Crystal record: Ga5AlAs2Sb4 (Pm)

The starting structure is that of GaSb (F-43m), with 1/6 of the Ga replaced by Al and 1/3 of the Sb replaced by As in one ordered arrangement.

How was it computed?
Our DFT code relaxed the cell in r2SCAN, with our DFT code's soft PAW datasets, plane waves to 500 eV, Gaussian smearing of 0.02 eV. A copy was also relaxed with PBEsol (our DFT code).

Computing times, on virtual CPUs of a shared AMD EPYC server
Method | k-points | One run
r2SCAN (our DFT code) | 4×6×3 | 2.6 min on 1 CPU
r2SCAN (VASP) | 4×6×3 | not given
PBEsol (our DFT code) | 4×6×3 | 1.8 min on 1 CPU
r2SCAN+SOC (our DFT code) | 4×6×3 | 4 min on 4 CPUs
HSE06 (our DFT code) | 2×3×2 | 2.3 min on 1 CPU
One run is the wall time to compute the 12-atom cell from scratch, at fixed geometry with those k-points, plus any analysis of its bands, orbitals and charges, which differs between methods. Semilocal runs correct the energies, forces and stresses of HSE06 (our DFT code) for a coarse k-mesh, and a single run's time leaves them out.

The hardness isn't simulated, but is estimated as 0.151 times the shear modulus, by Teter's empirical rule. In tests on known covalent crystals, that was typically within 20% of the measured hardness, and at times 50% off. It leaves out the hardening of real samples by alloying, dopants and other defects.

Where are the atoms?
The crystal is monoclinic, Pm (No. 6), with a = 7.328 Å, b = 4.238 Å, c = 10.355 Å, β = 90.0°. Its sites are Al 1a (0.319, 0, 0.6575); Ga 1a (0.002, 0, 0.9902), 1b (0.500, 1/2, 0.9971), 1a (0.654, 0, 0.3415), 1b (0.847, 1/2, 0.6763), 1b (0.177, 1/2, 0.3371); As 1a (0.003, 0, 3/4), 1a (0.329, 0, 0.4167); Sb 1b (0.167, 1/2, 0.0822), 1a (0.668, 0, 0.0845), 1b (0.836, 1/2, 0.4227), 1b (0.498, 1/2, 0.7442).

What does the calculation predict?
Property | Method and value
Formation energy (eV/atom) | r2SCAN gives −0.293, PBEsol gives −0.168
Bulk modulus (GPa) | PBEsol gives 56
Vickers hardness estimate (GPa) | PBEsol gives 4.9
Shear modulus (GPa) | PBEsol gives 32

What is known of its stability?
At 0 K, PBEsol finds no imaginary vibration at the zone centre.